Relaxed structures: ZrTaGe2

Hydrostatic pressure was applied to ZrTaGe2. The atoms and the lattice relaxed at each pressure.

ZrTaGe2 (Pmm2), at 2.5 GPa, relaxed in PBEsol (VASP):
{"group": "Pmm2", "cell": {"a": 3.033, "b": 4.306, "c": 5.323}, "sites": [["Ge", "1b", 0, 0.5, 0.6241], ["Ge", "1d", 0.5, 0.5, 0.148], ["Ta", "1c", 0.5, 0, 0.4665], ["Zr", "1a", 0, 0, 0.9644]]}

ZrTaGe2 (Pmm2), at 5 GPa, relaxed in PBEsol (VASP):
{"group": "Pmm2", "cell": {"a": 3.012, "b": 4.294, "c": 5.291}, "sites": [["Ge", "1b", 0, 0.5, 0.6247], ["Ge", "1d", 0.5, 0.5, 0.1475], ["Ta", "1c", 0.5, 0, 0.4663], ["Zr", "1a", 0, 0, 0.9645]]}

ZrTaGe2 (Pmm2), at 10 GPa, relaxed in PBEsol (VASP):
{"group": "Pmm2", "cell": {"a": 2.975, "b": 4.275, "c": 5.232}, "sites": [["Ge", "1b", 0, 0.5, 0.6257], ["Ge", "1d", 0.5, 0.5, 0.1468], ["Ta", "1c", 0.5, 0, 0.466], ["Zr", "1a", 0, 0, 0.9645]]}
